Relaxed structures: Hf2Zr2Se4Te3S

A uniaxial stress strained a sheet of Hf2Zr2Se4Te3S along a shortest lattice vector. Positive strain is tensile. The atoms and the rest of the lattice relaxed, so that the only stress is the imposed one.

A sheet of Hf2Zr2Se4Te3S, relaxed in PBE (GPAW):
12
Lattice="-3.8235 -6.6334 0 7.647 0 0 0 0 16.4361" pbc="T T F"
Te 1.912 -5.519 6.506
Te 0.005 -2.229 6.5
Te 3.818 -2.229 6.5
S -1.912 -5.512 7.016
Hf -0.046 -4.447 8.382
Hf 3.87 -4.447 8.382
Zr 1.912 -1.061 8.381
Zr 5.735 -1.095 8.415
Se 0.018 -6.627 9.934
Se 3.806 -6.627 9.934
Se 1.912 -3.329 9.877
Se 5.735 -3.31 9.929

A sheet of Hf2Zr2Se4Te3S, relaxed in rSCAN (VASP):
12
Lattice="-3.8482 -6.6741 0 7.6965 0 0 0 0 16.4361" pbc="T T F"
Te 1.924 -5.547 6.54
Te 0.005 -2.241 6.535
Te 3.843 -2.241 6.535
S -1.924 -5.539 7.054
Hf -0.048 -4.478 8.38
Hf 3.897 -4.478 8.38
Zr 1.924 -1.078 8.388
Zr 5.772 -1.106 8.412
Se 1.924 -3.36 9.842
Se 0.019 -6.656 9.899
Se 3.829 -6.656 9.899
Se -1.924 -3.338 9.89

A sheet of Hf2Zr2Se4Te3S, -2% uniaxial strain along a shortest lattice vector, relaxed in PBEsol (VASP):
12
Lattice="-3.6802 -6.5408 0 7.3604 0 0 0 0 16.4361" pbc="T T F"
Te 1.84 -5.447 6.493
Te 0 -2.209 6.486
Te 3.68 -2.209 6.486
S -1.84 -5.444 6.994
Hf -0.035 -4.392 8.381
Hf 3.715 -4.392 8.381
Zr 5.52 -1.101 8.423
Zr 1.84 -1.041 8.38
Se 1.84 -3.272 9.887
Se 5.52 -3.263 9.939
Se 0.014 -6.508 9.953
Se 3.666 -6.508 9.953

A sheet of Hf2Zr2Se4Te3S, -1% uniaxial strain along a shortest lattice vector, relaxed in PBEsol (VASP):
12
Lattice="-3.7178 -6.5305 0 7.4355 0 0 0 0 16.4361" pbc="T T F"
Te 1.859 -5.435 6.501
Te 0.001 -2.202 6.493
Te 3.716 -2.202 6.493
S -1.859 -5.427 7.002
Hf -0.041 -4.383 8.382
Hf 3.758 -4.383 8.382
Zr 5.577 -1.089 8.422
Zr 1.859 -1.043 8.38
Se 0.013 -6.507 9.945
Se 3.704 -6.507 9.945
Se 1.859 -3.275 9.878
Se 5.577 -3.262 9.934

A sheet of Hf2Zr2Se4Te3S, +1% uniaxial strain along a shortest lattice vector, relaxed in PBEsol (VASP):
12
Lattice="-3.7929 -6.498 0 7.5857 0 0 0 0 16.4361" pbc="T T F"
Te 1.896 -5.402 6.513
Te 0.005 -2.184 6.504
Te 3.788 -2.184 6.504
S -1.896 -5.384 7.015
Hf -0.056 -4.355 8.385
Hf 3.849 -4.355 8.385
Zr 1.896 -1.05 8.379
Zr 5.689 -1.059 8.418
Se 0.013 -6.493 9.93
Se 3.78 -6.493 9.93
Se -1.896 -3.254 9.927
Se 1.896 -3.273 9.864

A sheet of Hf2Zr2Se4Te3S, +2% uniaxial strain along a shortest lattice vector, relaxed in PBEsol (VASP):
12
Lattice="-3.8304 -6.483 0 7.6608 0 0 0 0 16.4361" pbc="T T F"
Te 1.915 -5.385 6.519
Te 0.007 -2.173 6.511
Te 3.824 -2.173 6.511
S -1.915 -5.364 7.023
Hf -0.064 -4.344 8.386
Hf 3.894 -4.344 8.386
Zr 1.915 -1.054 8.379
Zr 5.746 -1.047 8.418
Se -1.915 -3.251 9.924
Se 1.915 -3.274 9.857
Se 3.843 -0.003 9.922
Se 7.648 -0.003 9.922

A sheet of Hf2Zr2Se4Te3S, +2% uniaxial strain along a shortest lattice vector, relaxed in PBE (GPAW):
12
Lattice="-3.9002 -6.616 0 7.8004 0 0 0 0 16.4361" pbc="T T F"
Te 1.95 -5.496 6.52
Te 0.008 -2.214 6.519
Te 3.892 -2.214 6.519
S -1.95 -5.488 7.033
Hf -0.058 -4.431 8.383
Hf 3.958 -4.431 8.383
Zr 1.95 -1.069 8.384
Zr 5.85 -1.078 8.41
Se -1.95 -3.308 9.918
Se 1.95 -3.336 9.862
Se 3.919 -0.008 9.913
Se 7.782 -0.008 9.913

A sheet of Hf2Zr2Se4Te3S, +2% uniaxial strain along a shortest lattice vector, relaxed in rSCAN (VASP):
12
Lattice="-3.9253 -6.6439 0 7.8506 0 0 0 0 16.4361" pbc="T T F"
Te 0.005 -2.225 6.547
Te 3.92 -2.225 6.547
Te 1.963 -5.516 6.554
S -1.963 -5.501 7.065
Hf -0.065 -4.452 8.382
Hf 3.99 -4.452 8.382
Zr 1.963 -1.086 8.388
Zr 5.888 -1.077 8.411
Se 1.963 -3.357 9.826
Se 0.016 -6.641 9.884
Se 3.909 -6.641 9.884
Se -1.963 -3.331 9.884

A sheet of Hf2Zr2Se4Te3S, +2% uniaxial strain along a shortest lattice vector, other dimensions held, relaxed in PBEsol (VASP):
12
Lattice="-3.8304 -6.5137 0 7.6608 0 0 0 0 16.4361" pbc="T T F"
Te 1.915 -5.41 6.523
Te 0.007 -2.185 6.515
Te 3.824 -2.185 6.515
S -1.915 -5.393 7.027
Hf -0.061 -4.366 8.385
Hf 3.891 -4.366 8.385
Zr 1.915 -1.054 8.381
Zr 5.746 -1.059 8.416
Se -1.915 -3.263 9.918
Se 1.915 -3.287 9.853
Se 3.845 0 9.918
Se 7.646 0 9.918
